Relaxed structures: Cu2CdTiS4

Films of Cu2CdTiS4 with (100) faces were cut to different thicknesses. Each has the bulk's composition, and bare surfaces. Indices refer to the conventional cell of the ordered crystal (I-42m). On the tetragonal axes of the simpler crystal in which Ti and Cd aren't told apart, (100) is of the type {110}. The in-plane lattice was held at the bulk's, and all atoms relaxed.

The (100) surface of Cu2CdTiS4 (I-42m), 5.4 Å film, relaxed in PBEsol:
16
Lattice="10.5547 0 0 0 5.4372 0 0 0 18.2345" pbc="T T F"
S 1.191 1.336 6.383
S 9.364 4.101 6.383
Ti 0 2.719 7.595
Cu 2.031 0.092 7.929
Cu 8.524 5.345 7.929
Cd 5.277 2.719 8.618
S 3.726 0.974 9.116
S 9.003 1.745 9.119
S 1.551 3.693 9.119
S 6.829 4.463 9.116
Cd 0 0 9.616
Cu 7.308 2.626 10.306
Cu 3.246 2.811 10.306
Ti 5.277 0 10.639
S 6.468 1.382 11.852
S 4.086 4.055 11.852

The (100) surface of Cu2CdTiS4 (I-42m), 8.2 Å film, relaxed in PBEsol:
24
Lattice="10.5547 0 0 0 5.4372 0 0 0 20.9531" pbc="T T F"
S 1.295 1.517 6.318
S 9.259 3.92 6.318
Ti 0 2.719 7.615
Cu 1.808 0.251 7.965
Cu 8.747 5.187 7.965
Cd 5.277 2.719 8.79
S 3.682 1.015 9.113
S 9.103 1.565 9.092
S 1.452 3.873 9.092
S 6.872 4.422 9.113
Cd 0 0 10.477
Ti 5.277 0 10.477
Cu 2.896 2.719 10.477
Cu 7.659 2.719 10.477
S 6.872 1.015 11.84
S 3.682 4.422 11.84
S 1.452 1.565 11.861
S 9.103 3.873 11.861
Cd 5.277 2.719 12.163
Cu 8.747 0.251 12.988
Cu 1.808 5.187 12.988
Ti 0 2.719 13.338
S 9.259 1.517 14.635
S 1.295 3.92 14.635

The (100) surface of Cu2CdTiS4 (I-42m), 10.9 Å film, relaxed in PBEsol:
32
Lattice="10.5547 0 0 0 5.4372 0 0 0 23.6717" pbc="T T F"
S 1.259 1.445 6.317
S 9.295 3.992 6.317
Ti 0 2.719 7.578
Cu 1.858 0.201 7.959
Cu 8.696 5.237 7.959
S 9.058 1.642 9.064
S 1.497 3.795 9.064
S 3.713 0.922 9.152
Cd 5.277 2.719 9.178
S 6.842 4.516 9.152
Cd 0 0 10.209
Cu 2.741 2.531 10.499
Cu 7.813 2.906 10.499
Ti 5.277 0 10.573
S 6.655 1.398 11.752
S 3.9 4.039 11.752
S 1.377 1.321 11.92
S 9.177 4.116 11.92
Ti 0 2.719 13.099
Cu 8.019 0.188 13.173
Cu 2.536 5.249 13.173
Cd 5.277 2.719 13.462
Cd 0 0 14.494
S 8.99 1.797 14.52
S 1.564 3.64 14.52
S 3.781 1.077 14.608
S 6.774 4.361 14.608
Cu 7.136 2.518 15.713
Cu 3.419 2.919 15.713
Ti 5.277 0 16.094
S 6.537 1.274 17.355
S 4.018 4.164 17.355

The (100) surface of Cu2CdTiS4 (I-42m), 13.6 Å film, relaxed in PBEsol:
40
Lattice="10.5547 0 0 0 5.4372 0 0 0 26.3903" pbc="T T F"
S 1.291 1.501 6.301
S 9.264 3.936 6.301
Ti 0 2.719 7.583
Cu 1.82 0.234 7.945
Cu 8.734 5.203 7.945
S 3.693 0.955 9.116
S 9.109 1.58 9.079
Cd 5.277 2.719 9.067
S 1.446 3.857 9.079
S 6.861 4.483 9.116
Cd 0 0 10.389
Ti 5.277 0 10.499
Cu 2.758 2.598 10.451
Cu 7.796 2.839 10.451
S 6.707 1.294 11.734
S 3.848 4.144 11.734
S 1.422 1.453 11.933
S 9.132 3.984 11.933
Cu 2.611 0 13.195
Cu 7.944 0 13.195
Ti 0 2.719 13.195
Cd 5.277 2.719 13.195
S 9.132 1.453 14.457
S 1.422 3.984 14.457
S 3.848 1.294 14.656
S 6.707 4.144 14.656
Ti 5.277 0 15.891
Cu 7.796 2.598 15.939
Cu 2.758 2.839 15.939
Cd 0 0 16.001
S 6.861 0.955 17.275
S 1.446 1.58 17.312
Cd 5.277 2.719 17.323
S 9.109 3.857 17.312
S 3.693 4.483 17.275
Cu 8.734 0.234 18.445
Cu 1.82 5.203 18.445
Ti 0 2.719 18.808
S 9.264 1.501 20.089
S 1.291 3.936 20.089
